Relaxed structures: Si3N4

In Si3N4, one Si atom in 12 (site 2 of 2) was replaced by Al, Ga or Bi. All runs used one cell of 28 atoms, in which the atoms and the lattice relaxed.

Al substituting for Si (site 2 of 2) in Si3N4 (P31c), 1 in 12, spin-polarized, relaxed in PBEsol (VASP):
28
Lattice="0.0062 -0.0022 5.6268 7.8621 -0.0129 0.0084 -3.9422 6.7854 -0.0068" pbc="T T T"
N -0.014 4.504 0.814
Si 1.361 3.473 1.099
Si -1.608 3.863 1.114
Si 0.198 6.206 1.098
N 2.644 4.652 1.312
N -1.454 6.745 1.316
N -1.219 2.213 1.392
N 1.217 2.636 2.636
N -2.274 4.476 2.625
N 1.024 6.454 2.635
Si 2.567 5.644 2.749
Si -2.308 6.207 2.733
N 7.843 0.014 2.766
Si -0.304 1.779 2.768
N 3.95 2.243 3.605
Si 4.146 0.534 3.917
Si 2.369 2.901 3.916
Si 5.314 3.295 3.906
N 2.472 0.052 4.102
N -1.242 2.212 4.111
N 2.736 4.605 4.126
N 4.892 0.242 5.438
N 1.728 2.331 5.453
N 5.109 4.088 5.461
Si 1.681 0.58 5.559
Al 6.509 1.101 5.591
Si 3.644 5.022 5.567
N -3.863 6.723 5.568

Ga substituting for Si (site 2 of 2) in Si3N4 (P31c), 1 in 12, spin-polarized, relaxed in PBEsol (VASP):
28
Lattice="0.005 -0.0022 5.6338 7.8864 -0.0116 0.0068 -3.9533 6.7923 -0.0061" pbc="T T T"
N -0.016 4.501 0.824
Si 1.369 3.478 1.1
Si -1.618 3.877 1.121
Si 0.193 6.204 1.105
N 2.65 4.66 1.31
N -1.458 6.746 1.319
N -1.237 2.23 1.428
N 1.234 2.635 2.635
N -2.292 4.489 2.628
N 1.03 6.462 2.633
Si -2.324 6.218 2.734
N 7.865 0.02 2.769
Si -0.288 1.784 2.776
Si 2.577 5.654 2.75
N 3.967 2.246 3.61
Si 4.148 0.533 3.908
Si 2.383 2.904 3.919
Si 5.327 3.305 3.907
N 2.475 0.058 4.098
N -1.231 2.248 4.104
N 2.749 4.61 4.129
N 4.869 0.222 5.432
N 1.735 2.335 5.458
N 5.123 4.086 5.469
Si 1.697 0.582 5.564
Ga 6.523 1.09 5.602
Si 3.658 5.017 5.574
N -3.847 6.709 5.577

Bi substituting for Si (site 2 of 2) in Si3N4 (P31c), 1 in 12, spin-polarized, relaxed in PBEsol (VASP):
28
Lattice="0.021 0.0323 5.6978 8.013 -0.0094 0.0292 -4.0146 6.8578 0.024" pbc="T T T"
Bi 6.615 1.013 0.151
N -0.024 4.511 0.916
Si 1.406 3.518 1.14
Si 0.141 6.206 1.145
Si -1.661 3.986 1.22
N 2.68 4.743 1.318
N -1.478 6.798 1.361
N -1.33 2.388 1.705
N 1.061 6.555 2.63
N 1.302 2.675 2.689
N -2.375 4.617 2.71
N 7.948 0.099 2.778
Si 2.639 5.737 2.792
Si -2.422 6.35 2.772
Si -0.245 1.87 2.9
N 4.077 2.31 3.673
Si 4.176 0.574 3.851
Si 2.467 2.954 3.975
Si 5.444 3.377 3.991
N 2.502 0.163 4.052
N -1.151 2.427 4.225
N 2.838 4.674 4.183
N 4.75 0.136 5.402
N 1.793 2.385 5.539
Si 1.822 0.603 5.595
N 5.222 4.058 5.612
N -3.685 6.639 5.58
Si 3.779 5.025 5.653
